Relaxed structures: AlAs

One point defect at a time was put into AlAs: Al vacancy; As vacancy; H interstitial. The perfect cell has 36 atoms. Its lattice was held, and the atoms relaxed.

A neutral Al vacancy in AlAs (P63mc), 36-atom cell, spin-polarized, relaxed in r2SCAN (VASP):
{"group": "R3m", "cell": {"a": 12.015, "c": 19.761}, "sites": [["Al", "3a", 0, 0, 0.5548], ["Al", "3a", 0, 0, 0.8894], ["Al", "9b", 0.2215, 0.443, 0.0543], ["Al", "9b", 0.2218, 0.1109, 0.722], ["Al", "9b", 0.2219, 0.111, 0.0574], ["Al", "18c", 0.0031, 0.3362, 0.8886], ["As", "3a", 0, 0, 0.0138], ["As", "3a", 0, 0, 0.3485], ["As", "3a", 0, 0, 0.6796], ["As", "9b", 0.2158, 0.1079, 0.1814], ["As", "9b", 0.2218, 0.1109, 0.8466], ["As", "9b", 0.222, 0.111, 0.513], ["As", "18c", 0.0002, 0.3343, 0.3467]]}

A neutral As vacancy in AlAs (P63mc), 36-atom cell, spin-polarized, relaxed in r2SCAN (VASP):
{"group": "R3m", "cell": {"a": 12.015, "c": 19.761}, "sites": [["Al", "3a", 0, 0, 0.2219], ["Al", "3a", 0, 0, 0.5562], ["Al", "3a", 0, 0, 0.9044], ["Al", "9b", 0.2072, 0.1036, 0.0494], ["Al", "9b", 0.2201, 0.1101, 0.7249], ["Al", "9b", 0.222, 0.111, 0.3886], ["Al", "18c", 0.0001, 0.3315, 0.2214], ["As", "3a", 0, 0, 0.3465], ["As", "3a", 0, 0, 0.6811], ["As", "9b", 0.218, 0.109, 0.8511], ["As", "9b", 0.2193, 0.1096, 0.1762], ["As", "9b", 0.2215, 0.1108, 0.5135], ["As", "18c", 0.0004, 0.332, 0.0134]]}

A neutral H interstitial in AlAs (P63mc), 36-atom cell, spin-polarized, relaxed in r2SCAN (VASP):
37
Lattice="0 6.9367 6.5869 -6.0074 3.4684 -6.5869 -6.0074 -3.4684 6.5869" pbc="T T T"
H -5.992 3.175 -5.917
As -5.992 5.72 -4.178
As -7.998 2.272 -4.075
As -3.986 2.272 -4.075
As -5.992 7.88 -0.974
As -9.996 1.196 -0.868
As -1.988 1.196 -0.868
As -5.992 1.137 -0.778
As -8.011 4.593 -0.816
As -3.973 4.593 -0.816
Al -8.004 2.291 0.025
Al -3.98 2.291 0.025
Al -5.992 5.68 0.038
As -9.991 5.759 2.446
As -1.993 5.759 2.446
As -5.992 -1.154 2.459
As -8.007 2.307 2.491
As -3.977 2.307 2.491
As -5.992 5.754 2.507
Al -10.006 1.126 3.305
Al -1.978 1.126 3.305
Al -5.992 1.16 3.308
Al -8.01 4.617 3.369
Al -3.974 4.617 3.369
Al -5.992 8.073 3.356
As -5.992 1.223 5.768
As -8.124 4.723 5.825
As -3.86 4.723 5.825
Al -5.992 -1.128 6.54
Al -8.017 2.385 6.569
Al -3.967 2.385 6.569
Al -5.992 5.739 6.578
Al -10.411 5.929 6.698
Al -1.573 5.929 6.698
Al -5.992 1.096 9.778
Al -7.976 4.597 9.862
Al -4.008 4.597 9.862
